ZrGeSi2O8 (P1)

ZrGeSi2O8 was modelled from SnGeSi2O8 (C2; itself made from SiO2 by substitution) by replacing Sn by Zr, then rearranging the Si and Ge atoms into a pattern of space group P1.

VASP relaxed the cell in PBEsol, with PBE PAW potentials (O, Si, Ge_d, Zr_sv), a 520 eV cutoff, Gaussian smearing of 0.02 eV. That geometry also served for the hybrid HSE06@PBE (GPAW).

Computing times, on virtual CPUs of a shared server
Method | k-points | One run
PBEsol (VASP) | 3×3×3 | not given
mBJ (VASP) | 3×3×3 | not given
HSE06@PBE (GPAW) | 2×2×2 | 5.3 min on 8 CPUs
One run is the wall time to compute the 24-atom cell from scratch, at fixed geometry with those k-points, plus any analysis of its bands, orbitals and charges, which differs between methods.

The crystal is triclinic, P1 (No. 1), with a = 7.421 Å, b = 7.456 Å, c = 9.068 Å, α = 113.6°, β = 113.9°, γ = 90.4°. Its sites are O (0.892, 0.742, 0.921), (0.413, 0.267, 0.910), (0.761, 0.889, 0.430), (0.287, 0.380, 0.445), (0.833, 0.628, 0.580), (0.359, 0.113, 0.569), (0.777, 0.065, 0.227), (0.285, 0.554, 0.213), (0.497, 0.754, 0.080), (0.999, 0.217, 0.071), (0.062, 0.460, 0.784), (0.556, 0.951, 0.789), (0.483, 0.093, 0.329), (0.968, 0.580, 0.317), (0.662, 0.391, 0.661), (0.162, 0.919, 0.672); Si (0.862, 0.555, 0.734), (0.371, 0.062, 0.731), (0.632, 0.951, 0.270), (0.450, 0.244, 0.500); Ge (0.139, 0.434, 0.268), (0.939, 0.754, 0.500); Zr (0.311, 0.508, 0.996), (0.799, 0.991, 0.002).

Property | PBEsol | HSE06@PBE
Band gap (eV) | 4.53 | 6.39
Formation energy (eV/atom) | −2.645 | n/a
Volume per atom (Å³) | 17.16 | n/a

In PBEsol the gap is nearly direct in this ordered cell; the valence edge is mainly O p; the conduction edge is mainly O s and Ge s. The machine-learned potential MACE-MPA-0+D3(BJ) disagrees on the volume per atom, giving 15.37 Å³. The force field rigid-ion Morse disagrees on the volume per atom, giving 15.52 Å³. Local-orbital LDA in the program SIESTA has no result, as its relaxation didn't settle in 14 steps.

At 0 K, the machine-learned potential MACE-MPA-0+D3(BJ) finds no imaginary vibration at the zone centre.